Relaxed structures: Ga2Al2P3Sb

In Ga2Al2P3Sb, every Sb atom was replaced by As or Bi. Each began in the structure of Ga2Al2P3Sb, and the atoms and the lattice relaxed within its symmetry.

Ga2Al2P3Sb (P3m1), relaxed in r2SCAN+SOC (our DFT code):
{"group": "P3m1", "cell": {"a": 3.969, "c": 13.122}, "sites": [["Al", "1a", 0, 0, 0.2325], ["Al", "1a", 0, 0, 0.755], ["Ga", "1c", "2/3", "1/3", 0.5191], ["Ga", "1c", "2/3", "1/3", 0.9951], ["P", "1a", 0, 0, 0.9369], ["P", "1c", "2/3", "1/3", 0.1769], ["P", "1c", "2/3", "1/3", 0.6988], ["Sb", "1a", 0, 0, 0.4356]]}

Ga2Al2P3Sb (P3m1), relaxed in r2SCANh (VASP):
{"group": "P3m1", "cell": {"a": 3.96, "c": 13.095}, "sites": [["Al", "1a", 0, 0, 0.2327], ["Al", "1a", 0, 0, 0.7549], ["Ga", "1c", "2/3", "1/3", 0.519], ["Ga", "1c", "2/3", "1/3", 0.9952], ["P", "1a", 0, 0, 0.9368], ["P", "1c", "2/3", "1/3", 0.1769], ["P", "1c", "2/3", "1/3", 0.6988], ["Sb", "1a", 0, 0, 0.4358]]}

Ga2Al2P3Sb (P3m1), relaxed in LDA (CP2K):
{"group": "P3m1", "cell": {"a": 3.931, "c": 12.993}, "sites": [["Al", "1a", 0, 0, 0.2325], ["Al", "1a", 0, 0, 0.7552], ["Ga", "1c", "2/3", "1/3", 0.519], ["Ga", "1c", "2/3", "1/3", 0.9949], ["P", "1a", 0, 0, 0.9371], ["P", "1c", "2/3", "1/3", 0.177], ["P", "1c", "2/3", "1/3", 0.6989], ["Sb", "1a", 0, 0, 0.4354]]}

Ga2Al2P3As (P3m1), relaxed in r2SCAN (our DFT code):
{"group": "P3m1", "cell": {"a": 3.891, "c": 12.818}, "sites": [["Al", "1a", 0, 0, 0.2445], ["Al", "1a", 0, 0, 0.7513], ["As", "1a", 0, 0, 0.4367], ["Ga", "1c", "2/3", "1/3", 0.506], ["Ga", "1c", "2/3", "1/3", 0.9989], ["P", "1a", 0, 0, 0.9372], ["P", "1c", "2/3", "1/3", 0.1844], ["P", "1c", "2/3", "1/3", 0.6909]]}

Ga2Al2P3As (P3m1), relaxed in PBEsol (our DFT code):
{"group": "P3m1", "cell": {"a": 3.884, "c": 12.79}, "sites": [["Al", "1a", 0, 0, 0.2443], ["Al", "1a", 0, 0, 0.7514], ["As", "1a", 0, 0, 0.4368], ["Ga", "1c", "2/3", "1/3", 0.5063], ["Ga", "1c", "2/3", "1/3", 0.9987], ["P", "1a", 0, 0, 0.9375], ["P", "1c", "2/3", "1/3", 0.1841], ["P", "1c", "2/3", "1/3", 0.691]]}

Ga2Al2P3As (P3m1), relaxed in r2SCAN+SOC (our DFT code):
{"group": "P3m1", "cell": {"a": 3.891, "c": 12.818}, "sites": [["Al", "1a", 0, 0, 0.2445], ["Al", "1a", 0, 0, 0.7513], ["As", "1a", 0, 0, 0.4367], ["Ga", "1c", "2/3", "1/3", 0.506], ["Ga", "1c", "2/3", "1/3", 0.9989], ["P", "1a", 0, 0, 0.9372], ["P", "1c", "2/3", "1/3", 0.1844], ["P", "1c", "2/3", "1/3", 0.6909]]}

Ga2Al2P3As (P3m1), relaxed in HSE06 (our DFT code):
{"group": "P3m1", "cell": {"a": 3.896, "c": 12.821}, "sites": [["Al", "1a", 0, 0, 0.2443], ["Al", "1a", 0, 0, 0.7514], ["As", "1a", 0, 0, 0.4366], ["Ga", "1c", "2/3", "1/3", 0.5061], ["Ga", "1c", "2/3", "1/3", 0.9987], ["P", "1a", 0, 0, 0.9372], ["P", "1c", "2/3", "1/3", 0.1845], ["P", "1c", "2/3", "1/3", 0.6912]]}

Ga2Al2P3As (P3m1), relaxed in r2SCANh (VASP):
{"group": "P3m1", "cell": {"a": 3.881, "c": 12.792}, "sites": [["Al", "1a", 0, 0, 0.2446], ["Al", "1a", 0, 0, 0.7513], ["As", "1a", 0, 0, 0.4367], ["Ga", "1c", "2/3", "1/3", 0.506], ["Ga", "1c", "2/3", "1/3", 0.999], ["P", "1a", 0, 0, 0.9371], ["P", "1c", "2/3", "1/3", 0.1844], ["P", "1c", "2/3", "1/3", 0.6909]]}

Ga2Al2P3Bi (P3m1), relaxed in r2SCAN+SOC (our DFT code):
{"group": "P3m1", "cell": {"a": 3.987, "c": 13.289}, "sites": [["Al", "1a", 0, 0, 0.2261], ["Al", "1a", 0, 0, 0.7581], ["Bi", "1a", 0, 0, 0.433], ["Ga", "1c", "2/3", "1/3", 0.5263], ["Ga", "1c", "2/3", "1/3", 0.9928], ["P", "1a", 0, 0, 0.9373], ["P", "1c", "2/3", "1/3", 0.1734], ["P", "1c", "2/3", "1/3", 0.703]]}

Ga2Al2P3Bi (P3m1), relaxed in HSE06 (our DFT code):
{"group": "P3m1", "cell": {"a": 3.998, "c": 13.249}, "sites": [["Al", "1a", 0, 0, 0.2275], ["Al", "1a", 0, 0, 0.757], ["Bi", "1a", 0, 0, 0.4338], ["Ga", "1c", "2/3", "1/3", 0.5245], ["Ga", "1c", "2/3", "1/3", 0.9933], ["P", "1a", 0, 0, 0.9371], ["P", "1c", "2/3", "1/3", 0.1742], ["P", "1c", "2/3", "1/3", 0.7026]]}

Ga2Al2P3Bi (P3m1), relaxed in LDA (CP2K):
{"group": "P3m1", "cell": {"a": 3.949, "c": 13.142}, "sites": [["Al", "1a", 0, 0, 0.2263], ["Al", "1a", 0, 0, 0.7578], ["Bi", "1a", 0, 0, 0.4333], ["Ga", "1c", "2/3", "1/3", 0.5258], ["Ga", "1c", "2/3", "1/3", 0.9928], ["P", "1a", 0, 0, 0.9374], ["P", "1c", "2/3", "1/3", 0.1736], ["P", "1c", "2/3", "1/3", 0.7029]]}

Ga2Al2P3As (P3m1), held on the lattice of Ga2Al2P3Sb, relaxed in r2SCAN (our DFT code):
{"group": "P3m1", "cell": {"a": 3.97, "c": 13.118}, "sites": [["Al", "1a", 0, 0, 0.2445], ["Al", "1a", 0, 0, 0.7513], ["As", "1a", 0, 0, 0.437], ["Ga", "1c", "2/3", "1/3", 0.506], ["Ga", "1c", "2/3", "1/3", 0.9989], ["P", "1a", 0, 0, 0.937], ["P", "1c", "2/3", "1/3", 0.1843], ["P", "1c", "2/3", "1/3", 0.6909]]}

Ga2Al2P3As (P3m1), held on the lattice of Ga2Al2P3Sb, relaxed in PBEsol (our DFT code):
{"group": "P3m1", "cell": {"a": 3.962, "c": 13.072}, "sites": [["Al", "1a", 0, 0, 0.2442], ["Al", "1a", 0, 0, 0.7514], ["As", "1a", 0, 0, 0.4371], ["Ga", "1c", "2/3", "1/3", 0.5062], ["Ga", "1c", "2/3", "1/3", 0.9988], ["P", "1a", 0, 0, 0.9373], ["P", "1c", "2/3", "1/3", 0.184], ["P", "1c", "2/3", "1/3", 0.691]]}

Ga2Al2P3As (P3m1), held on the lattice of Ga2Al2P3Sb, relaxed in r2SCAN+SOC (our DFT code):
{"group": "P3m1", "cell": {"a": 3.97, "c": 13.118}, "sites": [["Al", "1a", 0, 0, 0.2445], ["Al", "1a", 0, 0, 0.7513], ["As", "1a", 0, 0, 0.437], ["Ga", "1c", "2/3", "1/3", 0.506], ["Ga", "1c", "2/3", "1/3", 0.9989], ["P", "1a", 0, 0, 0.937], ["P", "1c", "2/3", "1/3", 0.1843], ["P", "1c", "2/3", "1/3", 0.6909]]}

Ga2Al2P3As (P3m1), held on the lattice of Ga2Al2P3Sb, relaxed in HSE06 (our DFT code):
{"group": "P3m1", "cell": {"a": 3.973, "c": 13.116}, "sites": [["Al", "1a", 0, 0, 0.2444], ["Al", "1a", 0, 0, 0.7514], ["As", "1a", 0, 0, 0.4369], ["Ga", "1c", "2/3", "1/3", 0.506], ["Ga", "1c", "2/3", "1/3", 0.9987], ["P", "1a", 0, 0, 0.937], ["P", "1c", "2/3", "1/3", 0.1844], ["P", "1c", "2/3", "1/3", 0.6912]]}

Ga2Al2P3As (P3m1), held on the lattice of Ga2Al2P3Sb, relaxed in LDA (CP2K):
{"group": "P3m1", "cell": {"a": 3.933, "c": 12.986}, "sites": [["Al", "1a", 0, 0, 0.2443], ["Al", "1a", 0, 0, 0.7514], ["As", "1a", 0, 0, 0.437], ["Ga", "1c", "2/3", "1/3", 0.5063], ["Ga", "1c", "2/3", "1/3", 0.9988], ["P", "1a", 0, 0, 0.9371], ["P", "1c", "2/3", "1/3", 0.1841], ["P", "1c", "2/3", "1/3", 0.6911]]}
